Relaxed structures: PbSiSb2

In PbSiSb2, every Sb atom was replaced by As or Bi. Each began in the structure of PbSiSb2, and the atoms and the lattice relaxed within its symmetry.

PbSiSb2 (R3m), unstable to distortion according to a learned potential, relaxed in PBEsol (GPAW):
{"group": "R3m", "cell": {"a": 4.746, "c": 19.49}, "sites": [["Pb", "3a", 0, 0, 0.9961], ["Sb", "3a", 0, 0, 0.3886], ["Sb", "3a", 0, 0, 0.842], ["Si", "3a", 0, 0, 0.5232]]}

PbSiAs2 (R3m), unstable to distortion according to a learned potential, relaxed in PBEsol (GPAW):
{"group": "R3m", "cell": {"a": 4.465, "c": 18.612}, "sites": [["As", "3a", 0, 0, 0.3864], ["As", "3a", 0, 0, 0.8491], ["Pb", "3a", 0, 0, 0.999], ["Si", "3a", 0, 0, 0.5155]]}

PbSiAs2 (R3m), held on the lattice of PbSiSb2, relaxed in PBEsol (GPAW):
{"group": "R3m", "cell": {"a": 4.746, "c": 19.495}, "sites": [["As", "3a", 0, 0, 0.1459], ["As", "3a", 0, 0, 0.6158], ["Pb", "3a", 0, 0, 0.9975], ["Si", "3a", 0, 0, 0.4908]]}
